Computed properties of Mo3VS7Se (P3m1)

The starting structure is that of MoS2 (P6_3/mmc), with 1/4 of the Mo replaced by V and 1/8 of the S replaced by Se in one ordered arrangement.

How was it computed?
VASP relaxed the cell in rev-vdW-DF2, with PBE PAW potentials (S, V_sv, Se, Mo_sv), a 500 eV cutoff, Gaussian smearing of 0.1 eV. That geometry also served for LDA (Quantum ESPRESSO).

Computing times, on virtual CPUs of a shared Intel Xeon server
Method | k-points | One run
rev-vdW-DF2 (VASP) | 11×11×1 | not given
LDA (Quantum ESPRESSO) | 11×11×1 | 28 min on 1 CPU
One run is the wall time to compute the 12-atom cell from scratch, at fixed geometry with those k-points, plus any analysis of its bands, orbitals and charges, which differs between methods.

The formation energy's elemental references include the S8 molecule. The density of states is a broadened average over interpolated bands, and can be 20% or more from the value at the Fermi level itself. The spins were started parallel, and another order may lie lower.

Where are the atoms?
The crystal is trigonal (P3m1). Its primitive cell in extended XYZ format, in Å:
12
Lattice="3.1834 0 0 -1.5917 2.7569 0 0 0 24.5682" pbc="T T T"
S 0 0 7.544
S 1.592 0.919 4.547
S 1.592 0.919 1.424
S 0 0 20.038
S 1.592 0.919 17.046
S 0 0 22.992
S 1.592 0.919 13.919
V 1.592 0.919 21.516
Se 0 0 10.824
Mo 0 0 2.986
Mo 1.592 0.919 9.091
Mo 0 0 15.482

What does the calculation predict?
Property | Method and value
Formation energy (eV/atom) | rev-vdW-DF2 gives −0.991
Density of states within 0.4 eV of E_F (states/eV per atom) | rev-vdW-DF2 gives 0.18, LDA gives 0.24